Relaxed structures: Nb2Ru3IrCo2

Hydrostatic pressure was applied to Nb2Ru3IrCo2. The atoms and the lattice relaxed at each pressure.

Nb2Ru3IrCo2 (Pmm2), relaxed in BEEF-vdW (VASP):
{"group": "Pmm2", "cell": {"a": 3.83, "b": 3.87, "c": 7.59}, "sites": [["Co", "1c", 0.5, 0, 0.7559], ["Co", "1d", 0.5, 0.5, 0.9957], ["Ir", "1b", 0, 0.5, 0.2434], ["Nb", "1a", 0, 0, 0.5062], ["Nb", "1a", 0, 0, 0.9924], ["Ru", "1b", 0, 0.5, 0.755], ["Ru", "1c", 0.5, 0, 0.244], ["Ru", "1d", 0.5, 0.5, 0.5075]]}

Nb2Ru3IrCo2 (Pmm2), at 5 GPa, relaxed in r2SCAN (VASP):
{"group": "Pmm2", "cell": {"a": 3.775, "b": 3.821, "c": 7.48}, "sites": [["Co", "1c", 0.5, 0, 0.7568], ["Co", "1d", 0.5, 0.5, 0.9953], ["Ir", "1b", 0, 0.5, 0.2428], ["Nb", "1a", 0, 0, 0.5066], ["Nb", "1a", 0, 0, 0.9917], ["Ru", "1b", 0, 0.5, 0.7552], ["Ru", "1c", 0.5, 0, 0.2433], ["Ru", "1d", 0.5, 0.5, 0.5084]]}

Nb2Ru3IrCo2 (Pmm2), at 5 GPa, relaxed in PBEsol (VASP):
{"group": "Pmm2", "cell": {"a": 3.75, "b": 3.799, "c": 7.444}, "sites": [["Co", "1c", 0.5, 0, 0.7559], ["Co", "1d", 0.5, 0.5, 0.9953], ["Ir", "1b", 0, 0.5, 0.2432], ["Nb", "1a", 0, 0, 0.507], ["Nb", "1a", 0, 0, 0.9915], ["Ru", "1b", 0, 0.5, 0.7552], ["Ru", "1c", 0.5, 0, 0.244], ["Ru", "1d", 0.5, 0.5, 0.5079]]}

Nb2Ru3IrCo2 (Pmm2), at 5 GPa, relaxed in BEEF-vdW (VASP):
{"group": "Pmm2", "cell": {"a": 3.805, "b": 3.847, "c": 7.543}, "sites": [["Co", "1c", 0.5, 0, 0.7561], ["Co", "1d", 0.5, 0.5, 0.9954], ["Ir", "1b", 0, 0.5, 0.2433], ["Nb", "1a", 0, 0, 0.5065], ["Nb", "1a", 0, 0, 0.9921], ["Ru", "1b", 0, 0.5, 0.7552], ["Ru", "1c", 0.5, 0, 0.2439], ["Ru", "1d", 0.5, 0.5, 0.5076]]}

Nb2Ru3IrCo2 (Pmm2), at 10 GPa, relaxed in r2SCAN (VASP):
{"group": "Pmm2", "cell": {"a": 3.754, "b": 3.802, "c": 7.442}, "sites": [["Co", "1c", 0.5, 0, 0.7568], ["Co", "1d", 0.5, 0.5, 0.9951], ["Ir", "1b", 0, 0.5, 0.2427], ["Nb", "1a", 0, 0, 0.5069], ["Nb", "1a", 0, 0, 0.9914], ["Ru", "1b", 0, 0.5, 0.7554], ["Ru", "1c", 0.5, 0, 0.2432], ["Ru", "1d", 0.5, 0.5, 0.5085]]}

Nb2Ru3IrCo2 (Pmm2), at 10 GPa, relaxed in PBEsol (VASP):
{"group": "Pmm2", "cell": {"a": 3.73, "b": 3.78, "c": 7.406}, "sites": [["Co", "1c", 0.5, 0, 0.7561], ["Co", "1d", 0.5, 0.5, 0.995], ["Ir", "1b", 0, 0.5, 0.2431], ["Nb", "1a", 0, 0, 0.5073], ["Nb", "1a", 0, 0, 0.9913], ["Ru", "1b", 0, 0.5, 0.7554], ["Ru", "1c", 0.5, 0, 0.2438], ["Ru", "1d", 0.5, 0.5, 0.508]]}

Nb2Ru3IrCo2 (Pmm2), at 10 GPa, relaxed in BEEF-vdW (VASP):
{"group": "Pmm2", "cell": {"a": 3.781, "b": 3.825, "c": 7.5}, "sites": [["Co", "1c", 0.5, 0, 0.7562], ["Co", "1d", 0.5, 0.5, 0.9951], ["Ir", "1b", 0, 0.5, 0.2432], ["Nb", "1a", 0, 0, 0.5068], ["Nb", "1a", 0, 0, 0.9918], ["Ru", "1b", 0, 0.5, 0.7553], ["Ru", "1c", 0.5, 0, 0.2438], ["Ru", "1d", 0.5, 0.5, 0.5077]]}

Nb2Ru3IrCo2 (Pmm2), at 15 GPa, relaxed in r2SCAN (VASP):
{"group": "Pmm2", "cell": {"a": 3.734, "b": 3.784, "c": 7.406}, "sites": [["Co", "1c", 0.5, 0, 0.7569], ["Co", "1d", 0.5, 0.5, 0.9948], ["Ir", "1b", 0, 0.5, 0.2427], ["Nb", "1a", 0, 0, 0.5071], ["Nb", "1a", 0, 0, 0.9912], ["Ru", "1b", 0, 0.5, 0.7555], ["Ru", "1c", 0.5, 0, 0.2431], ["Ru", "1d", 0.5, 0.5, 0.5086]]}

Nb2Ru3IrCo2 (Pmm2), at 15 GPa, relaxed in PBEsol (VASP):
{"group": "Pmm2", "cell": {"a": 3.711, "b": 3.763, "c": 7.371}, "sites": [["Co", "1c", 0.5, 0, 0.7562], ["Co", "1d", 0.5, 0.5, 0.9948], ["Ir", "1b", 0, 0.5, 0.2431], ["Nb", "1a", 0, 0, 0.5075], ["Nb", "1a", 0, 0, 0.9911], ["Ru", "1b", 0, 0.5, 0.7555], ["Ru", "1c", 0.5, 0, 0.2437], ["Ru", "1d", 0.5, 0.5, 0.5081]]}

Nb2Ru3IrCo2 (Pmm2), at 15 GPa, relaxed in BEEF-vdW (VASP):
{"group": "Pmm2", "cell": {"a": 3.76, "b": 3.806, "c": 7.459}, "sites": [["Co", "1c", 0.5, 0, 0.7563], ["Co", "1d", 0.5, 0.5, 0.9949], ["Ir", "1b", 0, 0.5, 0.2431], ["Nb", "1a", 0, 0, 0.507], ["Nb", "1a", 0, 0, 0.9916], ["Ru", "1b", 0, 0.5, 0.7555], ["Ru", "1c", 0.5, 0, 0.2437], ["Ru", "1d", 0.5, 0.5, 0.5078]]}
